Tetragonal BaSr2In from first principles

BaSr2In was derived from Sr3Zn (P4/mmm) by replacing 33.3% of the Sr by Ba in an ordered pattern, then replacing Zn by In.

We optimised the atoms and lattice with plane-wave r2SCAN, keeping the symmetry. For comparison we relaxed it with the hybrid HSE06, PBEsol and the machine-learned potential PET-OMat-S.

Computing times, on virtual CPUs of a shared AMD EPYC server
Method | k-points | One run
r2SCAN | 7×7×7 | 98 s on 1 CPU
PBEsol | 7×7×7 | 63 s on 1 CPU
r2SCAN+SOC | 7×7×7 | 3 min on 2 CPUs
HSE06 | 6×6×6 | 55 s on 12 CPUs
HISS | 6×6×6 | 55 s on 12 CPUs
PET-OMat-S | n/a | 5.8 s on 1 CPU
One run is the wall time to compute the 8-atom cell from scratch, at fixed geometry with those k-points, plus any analysis of its bands, orbitals and charges, which differs between methods.

HSE06 tends to make a metal's bands too wide and its moments too large, so a GGA is often nearer to measurement. The density of states is a broadened average over interpolated bands, and can be 20% or more from the value at the Fermi level itself.

The crystal is tetragonal (I4/mmm). Its primitive cell in fractional coordinates:
a, b, c = 5.984, 5.984, 11.411 Å; α, β, γ = 105.2°, 105.2°, 90°
In 0.25 0.25 0.5
In 0.75 0.75 0.5
Sr 0 0 0
Sr 0.5 0.5 0
Sr 0.6589 0.1589 0.3178
Sr 0.3411 0.8411 0.6822
Ba 0.156 0.656 0.312
Ba 0.844 0.344 0.688

Formation energy (eV/atom): r2SCAN gives −0.291, HSE06 gives −0.250, PBEsol gives −0.238, PET-OMat-S gives −0.228
Volume per atom (Å³): r2SCAN gives 47.44, HSE06 gives 47.81, PBEsol gives 44.13, PET-OMat-S gives 47.13
Bulk modulus (GPa): HSE06 gives 16, PBEsol gives 16, PET-OMat-S gives 13
Density of states at E_F (states/eV per atom): r2SCAN gives 0.82, HSE06 gives 0.71, PBEsol gives 0.93
Shear modulus (GPa): HSE06 gives 10, PBEsol gives 10, PET-OMat-S gives 8
Debye temperature from elasticity (K): HSE06 gives 149, PBEsol gives 149, PET-OMat-S gives 131
Highest phonon at Γ (cm⁻¹): r2SCAN gives 105, HSE06 gives 103, PBEsol gives 107, PET-OMat-S gives 102

It has no band gap in r2SCAN. It has none in HSE06 or HISS either.

At 0 K, r2SCAN finds no imaginary vibration at the zone centre.